Relaxed structures: TiNbCo6

In TiNbCo6, every Ti atom was replaced by Mo or W. Each began in the structure of TiNbCo6, and the atoms and the lattice relaxed within its symmetry.

MoNbCo6 (P4/mmm), relaxed in r2SCAN (VASP):
{"group": "P4/mmm", "cell": {"a": 3.577, "c": 7.154}, "sites": [["Co", "1c", 0.5, 0.5, 0], ["Co", "1d", 0.5, 0.5, 0.5], ["Co", "4i", 0, 0.5, 0.2564], ["Mo", "1b", 0, 0, 0.5], ["Nb", "1a", 0, 0, 0]]}

MoNbCo6 (P4/mmm), relaxed in PBEsol (VASP):
{"group": "P4/mmm", "cell": {"a": 3.561, "c": 7.124}, "sites": [["Co", "1c", 0.5, 0.5, 0], ["Co", "1d", 0.5, 0.5, 0.5], ["Co", "4i", 0, 0.5, 0.2564], ["Mo", "1b", 0, 0, 0.5], ["Nb", "1a", 0, 0, 0]]}

WNbCo6 (P4/mmm), relaxed in PBEsol (VASP):
{"group": "P4/mmm", "cell": {"a": 3.566, "c": 7.131}, "sites": [["Co", "1c", 0.5, 0.5, 0], ["Co", "1d", 0.5, 0.5, 0.5], ["Co", "4i", 0, 0.5, 0.2555], ["Nb", "1a", 0, 0, 0], ["W", "1b", 0, 0, 0.5]]}
